Relaxed structures: WTiSiC3

Films of WTiSiC3 with (11-20) faces were cut to different thicknesses. Each has the bulk's composition, and bare surfaces. Indices refer to the conventional cell of the ordered crystal (P3m1). The in-plane lattice was held at the bulk's, and all atoms relaxed.

The (11-20) surface of WTiSiC3 (P3m1), 4.7 Å film, relaxed in r2SCAN:
18
Lattice="8.2994 0 0 0 5.5044 0 0 0 16.1614" pbc="T T F"
C 5.559 0.864 6.42
C 0.21 2.646 6.41
Ti 7.619 0.938 6.529
C 2.684 4.59 6.542
Si 1.911 2.976 6.831
W 4.587 4.712 6.84
Si 2.033 0.036 8.081
W 4.926 1.713 8.081
C 2.765 1.811 8.081
C 5.717 3.514 8.081
Ti 7.749 3.525 8.081
C 0.141 5.488 8.081
Si 1.911 2.976 9.331
W 4.587 4.712 9.322
Ti 7.619 0.938 9.632
C 2.684 4.59 9.619
C 5.559 0.864 9.742
C 0.21 2.646 9.752

The (11-20) surface of WTiSiC3 (P3m1), 4.7 Å film, relaxed in PBEsol:
18
Lattice="8.2844 0 0 0 5.4748 0 0 0 16.1614" pbc="T T F"
C 5.546 0.875 6.41
C 0.209 2.61 6.415
Ti 7.59 0.914 6.546
C 2.681 4.58 6.533
Si 1.909 2.965 6.831
W 4.581 4.693 6.836
Si 2.035 0.043 8.081
W 4.919 1.716 8.081
C 2.774 1.809 8.081
C 5.714 3.514 8.081
Ti 7.734 3.482 8.081
C 0.14 5.436 8.081
Si 1.909 2.965 9.33
W 4.581 4.693 9.326
Ti 7.59 0.914 9.615
C 2.681 4.58 9.628
C 0.209 2.61 9.747
C 5.546 0.875 9.751

The (11-20) surface of WTiSiC3 (P3m1), 6.3 Å film, relaxed in r2SCAN:
24
Lattice="8.2994 0 0 0 5.5044 0 0 0 17.742" pbc="T T F"
Ti 7.783 0.874 6.422
C 5.793 0.906 6.497
C 0.175 2.73 6.45
C 2.688 4.594 6.595
W 4.642 4.843 6.747
Si 1.888 2.981 6.85
C 5.494 3.52 7.943
Si 2.027 0.054 8.032
Ti 7.596 3.591 8.003
W 4.772 1.616 8.096
C 2.664 1.844 8.07
C 0.126 5.472 8.061
W 4.772 4.368 9.646
Ti 7.596 0.839 9.739
C 0.126 2.72 9.681
Si 2.027 2.806 9.71
C 2.664 4.596 9.672
C 5.494 0.768 9.799
Si 1.888 0.229 10.892
W 4.642 2.091 10.995
C 2.688 1.842 11.147
C 5.793 3.658 11.245
Ti 7.783 3.627 11.32
C 0.175 5.482 11.292

The (11-20) surface of WTiSiC3 (P3m1), 6.3 Å film, relaxed in PBEsol:
24
Lattice="8.2844 0 0 0 5.4748 0 0 0 17.742" pbc="T T F"
Ti 7.778 0.84 6.439
C 5.8 0.924 6.531
C 0.168 2.693 6.458
C 2.682 4.594 6.571
W 4.635 4.84 6.751
Si 1.875 2.987 6.867
C 5.473 3.498 7.904
Si 2.028 0.061 8.032
Ti 7.57 3.541 8.011
W 4.754 1.617 8.128
C 2.672 1.847 8.078
C 0.13 5.408 8.074
W 4.754 4.354 9.614
Ti 7.57 0.803 9.731
C 0.13 2.67 9.668
Si 2.028 2.798 9.71
C 2.672 4.585 9.664
C 5.473 0.761 9.838
Si 1.875 0.249 10.875
W 4.635 2.102 10.991
C 2.682 1.856 11.171
C 5.8 3.662 11.211
Ti 7.778 3.577 11.303
C 0.168 5.431 11.284

The (11-20) surface of WTiSiC3 (P3m1), 7.9 Å film, relaxed in r2SCAN:
30
Lattice="8.2994 0 0 0 5.5044 0 0 0 19.3227" pbc="T T F"
C 5.761 0.854 6.363
Ti 7.767 0.917 6.416
C 0.19 2.743 6.432
C 2.692 4.595 6.61
W 4.629 4.796 6.756
Si 1.892 2.988 6.872
W 4.836 1.628 7.953
Ti 7.599 3.594 8
C 0.134 5.483 8.033
Si 2.029 0.054 8.057
C 2.7 1.842 8.091
C 5.481 3.553 8.062
C 5.519 0.874 9.661
Ti 7.663 0.893 9.661
C 0.166 2.738 9.661
Si 2.042 2.779 9.661
C 2.626 4.622 9.661
W 4.68 4.566 9.661
C 2.7 1.842 11.232
Si 2.029 0.054 11.265
C 5.481 3.553 11.26
Ti 7.599 3.594 11.323
C 0.134 5.483 11.29
W 4.836 1.628 11.369
Si 1.892 2.988 12.451
W 4.629 4.796 12.567
C 2.692 4.595 12.713
Ti 7.767 0.917 12.907
C 0.19 2.743 12.89
C 5.761 0.854 12.959

The (11-20) surface of WTiSiC3 (P3m1), 7.9 Å film, relaxed in PBEsol:
30
Lattice="8.2844 0 0 0 5.4748 0 0 0 19.3227" pbc="T T F"
C 5.737 0.866 6.37
Ti 7.733 0.902 6.436
C 0.171 2.722 6.443
C 2.701 4.567 6.61
W 4.631 4.764 6.766
Si 1.874 2.973 6.891
W 4.82 1.64 7.966
Ti 7.583 3.569 8.017
C 0.135 5.444 8.039
Si 2.034 0.052 8.067
C 2.705 1.832 8.097
C 5.484 3.542 8.08
C 5.52 0.884 9.661
Ti 7.645 0.875 9.661
C 0.169 2.71 9.661
Si 2.047 2.763 9.661
W 4.679 4.548 9.661
C 2.63 4.594 9.661
C 2.705 1.832 11.226
C 5.484 3.542 11.243
Si 2.034 0.052 11.256
Ti 7.583 3.569 11.306
C 0.135 5.444 11.284
W 4.82 1.64 11.357
Si 1.874 2.973 12.431
W 4.631 4.764 12.557
C 2.701 4.567 12.713
Ti 7.733 0.902 12.886
C 0.171 2.722 12.879
C 5.737 0.866 12.952

The (11-20) surface of WTiSiC3 (P3m1), 9.5 Å film, relaxed in r2SCAN:
36
Lattice="8.2994 0 0 0 5.5044 0 0 0 20.9034" pbc="T T F"
C 5.786 0.892 6.37
Ti 7.785 0.912 6.399
C 0.222 2.742 6.412
C 2.708 4.606 6.621
W 4.654 4.829 6.706
Si 1.919 2.988 6.871
W 4.842 1.615 8
C 5.486 3.54 7.974
Ti 7.601 3.591 7.961
C 0.137 5.476 8.023
Si 2.034 0.058 8.068
C 2.697 1.846 8.114
Ti 7.629 0.888 9.638
C 0.134 2.741 9.636
W 4.696 4.555 9.553
C 5.497 0.883 9.739
Si 2.014 2.772 9.675
C 2.63 4.606 9.681
Si 2.014 0.019 11.228
C 2.63 1.854 11.222
C 5.497 3.635 11.164
Ti 7.629 3.64 11.266
C 0.134 5.493 11.268
W 4.696 1.803 11.35
Si 2.034 2.811 12.835
C 2.697 4.598 12.79
C 5.486 0.788 12.929
Ti 7.601 0.838 12.942
C 0.137 2.724 12.881
W 4.842 4.367 12.904
Si 1.919 0.236 14.032
W 4.654 2.077 14.197
C 2.708 1.854 14.282
C 5.786 3.644 14.534
Ti 7.785 3.664 14.504
C 0.222 5.494 14.491

The (11-20) surface of WTiSiC3 (P3m1), 9.5 Å film, relaxed in PBEsol:
36
Lattice="8.2844 0 0 0 5.4748 0 0 0 20.9034" pbc="T T F"
C 5.747 0.905 6.376
Ti 7.742 0.901 6.427
C 0.206 2.715 6.425
C 2.715 4.578 6.624
W 4.654 4.792 6.72
Si 1.904 2.971 6.893
W 4.832 1.626 8.016
C 5.493 3.529 7.997
Ti 7.588 3.562 7.981
C 0.138 5.437 8.032
Si 2.037 0.057 8.078
C 2.705 1.835 8.125
Ti 7.613 0.874 9.639
C 0.135 2.717 9.643
W 4.689 4.545 9.557
C 5.498 0.892 9.747
Si 2.016 2.758 9.678
C 2.634 4.581 9.681
Si 2.016 0.021 11.225
C 2.634 1.843 11.223
C 5.498 3.629 11.156
W 4.689 1.807 11.346
Ti 7.613 3.612 11.265
C 0.135 5.454 11.26
Si 2.037 2.794 12.825
C 2.705 4.573 12.779
C 5.493 0.792 12.907
Ti 7.588 0.824 12.922
C 0.138 2.699 12.871
W 4.832 4.363 12.887
Si 1.904 0.234 14.01
W 4.654 2.054 14.183
C 2.715 1.84 14.28
C 5.747 3.642 14.527
Ti 7.742 3.638 14.476
C 0.206 5.452 14.478
